Orthorhombic K5FeO4 from first principles

The starting structure is that of Na5InO4 (Pmmn), with In replaced by Fe, and Na replaced by K.

Method
VASP relaxed the atoms and the lattice in PBE+U, with PBE PAW potentials (O, K_sv, Fe_pv), a 520 eV cutoff, Gaussian smearing of 0.05 eV, U = 5.3 eV on Fe d and 3×3×4 k-points along the computed cell's own vectors. r2SCAN was run once at that geometry, with no U, from the same starting spins. The spins are collinear and spin–orbit coupling is left out, so no moment has an orbital part. An atom's moment is the part within a sphere round it, so the atoms' moments needn't add up to the cell's. In a test, such moments on V to Ni lay typically 0.2 to 0.4 μB from measured ordered moments. In a test, a search of spin orders like the one below ended with antiparallel spins for three in four known antiferromagnets, and with parallel ones for seven in eight ferromagnets.

Computing times, on virtual CPUs of a shared Intel Xeon server
Method | k-points | Work | Runs | Total CPU time
PBE+U (VASP) | 3×3×4 | 1 cell of 20 atoms, relaxed | 3 | 50 min
r2SCAN (VASP) | 3×3×4 | 1 cell of 20 atoms, fixed geometry | 1 | 49 min
A total includes any relaxation, mostly from another method's geometry, and further runs for band edges, spin states, other properties or references, whose cells and meshes can differ.

The PBE+U formation energy is against the pure elements, each relaxed by the same method but with no U on Fe. It includes the fitted corrections of Wang et al. (2021) that the Materials Project uses: −0.687 eV for each O and −2.256 eV for each Fe. In a test on known compounds, such values lay typically 0.05 eV per atom from measured enthalpies, and over 0.18 in one case of ten. It doesn't show whether the crystal is stable against other compounds.

Results
Property | Method and value
Net spin moment of the 20-atom cell | PBE+U gives 10.00 μB, r2SCAN gives 10.00 μB
Formation energy | PBE+U gives −1.529 eV/atom
Volume | PBE+U gives 20.64 Å³ per atom

In PBE+U the state given has parallel spins, and a gap at the computed k-points. Its spins started with sizes of 5 μB on Fe. The crystal was first relaxed from a start with parallel spins, and one other pattern of signs was then tried at that geometry. The first state is the one given. The other had antiparallel spins that cancel, and lay within 1 meV per atom of Fe of it, above or below. So small a difference leaves the true order open. The relaxation kept the symmetry of the atoms and their starting spins. Any distortions of under 0.02 Å were then averaged out.

Structure
The crystal is orthorhombic, Pmmn (No. 59, origin choice 1), with a = 7.893 Å, b = 8.338 Å, c = 6.274 Å. These and the sites are of the conventional cell, and the computed one has 20 atoms.

Element | Site | Position | Spin moment in PBE+U (μB) | Spin moment in r2SCAN (μB)
O | 4e | 0, 0.1977, 0.0425 | 0.14 | 0.18
O | 4f | 0.2078, 0, 0.3784 | 0.14 | 0.19
K | 8g | 0.2624, 0.3093, 0.2615 | 0.00 | 0.00
K | 2b | 1/2, 0, 0.1588 | 0.01 | 0.01
Fe | 2a | 0, 0, 0.2110 | 4.17 | 3.95